Ta3W5 (Pmmm)

Ta3W5 was built from Ta3Mo5 (Pmmm; itself made from Mo by substitution) by replacing Mo by W.

r2SCAN: meta-GGA DFT (VASP), gave the structure
PBEsol: plane-wave DFT (Quantum ESPRESSO), relaxed for itself
MACE-MPA-0: machine-learned potential, relaxed for itself
MS2: meta-GGA DFT (VASP), relaxed for itself

Computing times, on virtual CPUs of a shared Intel Xeon server
Method | k-points | One run
r2SCAN (VASP) | 12×9×4 | not given
r2SCAN (GPAW) | 12×9×4 | 5.3 min on 8 CPUs
PBEsol (Quantum ESPRESSO) | 12×9×4 | not given
MS2 (VASP) | 12×9×4 | not given
MACE-MPA-0 | n/a | under 1 s on 1 CPU
One run is the wall time to compute the 8-atom cell from scratch, at fixed geometry with those k-points, plus any analysis of its bands, orbitals and charges, which differs between methods.

The density of states is a broadened average over interpolated bands, and can be 20% or more from the value at the Fermi level itself.

The crystal is orthorhombic, Pmmm (No. 47), with a = 3.211 Å, b = 4.529 Å, c = 9.134 Å. Its sites are W 1a (0, 0, 0), 2s (1/2, 0, 0.249), 1c (0, 0, 1/2), 1f (1/2, 1/2, 0); Ta 2r (0, 1/2, 0.245), 1h (1/2, 1/2, 1/2).

Property | Method and value
Formation energy (eV/atom) | r2SCAN gives −0.079, PBEsol gives −0.085, MACE-MPA-0 gives −0.085, MS2 gives −0.074
Volume per atom (Å³) | r2SCAN gives 16.60, PBEsol gives 16.26, MACE-MPA-0 gives 16.75, MS2 gives 16.14
Bulk modulus (GPa) | MACE-MPA-0 gives 322
Density of states at E_F (states/eV per atom) | r2SCAN gives 0.52, PBEsol gives 0.50, MS2 gives 0.49
Shear modulus (GPa) | MACE-MPA-0 gives 115
Debye temperature from elasticity (K) | MACE-MPA-0 gives 329
Highest phonon at Γ (cm⁻¹) | MACE-MPA-0 gives 193

It has no band gap in r2SCAN, and the states at the Fermi level are mainly W d and Ta d.

At 0 K, local-orbital LDA in the program SIESTA finds no imaginary vibration at the zone centre.